Relaxed structures: RbGeI3

In RbGeI3, every Rb atom was replaced by Na or Cs. Each began in the structure of RbGeI3, and the atoms and the lattice relaxed within its symmetry.

RbGeI3 (Pm-3m), unstable to distortion according to a learned potential, relaxed in PBEsol (VASP):
{"group": "Pm-3m", "cell": {"a": 5.807}, "sites": [["Ge", "1a", 0, 0, 0], ["I", "3d", 0, 0, 0.5], ["Rb", "1b", 0.5, 0.5, 0.5]]}

NaGeI3 (Pm-3m), unstable to distortion according to a learned potential, relaxed in PBEsol (VASP):
{"group": "Pm-3m", "cell": {"a": 5.755}, "sites": [["Ge", "1a", 0, 0, 0], ["I", "3d", 0, 0, 0.5], ["Na", "1b", 0.5, 0.5, 0.5]]}

CsGeI3 (Pm-3m), unstable to distortion according to a learned potential, relaxed in PBEsol (VASP):
{"group": "Pm-3m", "cell": {"a": 5.833}, "sites": [["Cs", "1b", 0.5, 0.5, 0.5], ["Ge", "1a", 0, 0, 0], ["I", "3d", 0, 0, 0.5]]}

CsGeI3 (Pm-3m), held on the lattice of RbGeI3, relaxed in PBEsol (VASP):
{"group": "Pm-3m", "cell": {"a": 5.807}, "sites": [["Cs", "1b", 0.5, 0.5, 0.5], ["Ge", "1a", 0, 0, 0], ["I", "3d", 0, 0, 0.5]]}
